Relaxed structures: Sn3MgO4

In Sn3MgO4, every Mg atom was replaced by Cu or Cd. Each began in the structure of Sn3MgO4, and the atoms and the lattice relaxed within its symmetry.

Sn3CdO4 (P4mm), held on the lattice of Sn3MgO4, relaxed in rVV10:
{"group": "P4mm", "cell": {"a": 3.907, "c": 9.603}, "sites": [["Cd", "1a", 0, 0, 0.1099], ["O", "2c", 0, 0.5, 0.0013], ["O", "2c", 0, 0.5, 0.4954], ["Sn", "1a", 0, 0, 0.6241], ["Sn", "1b", 0.5, 0.5, 0.3808], ["Sn", "1b", 0.5, 0.5, 0.8918]]}
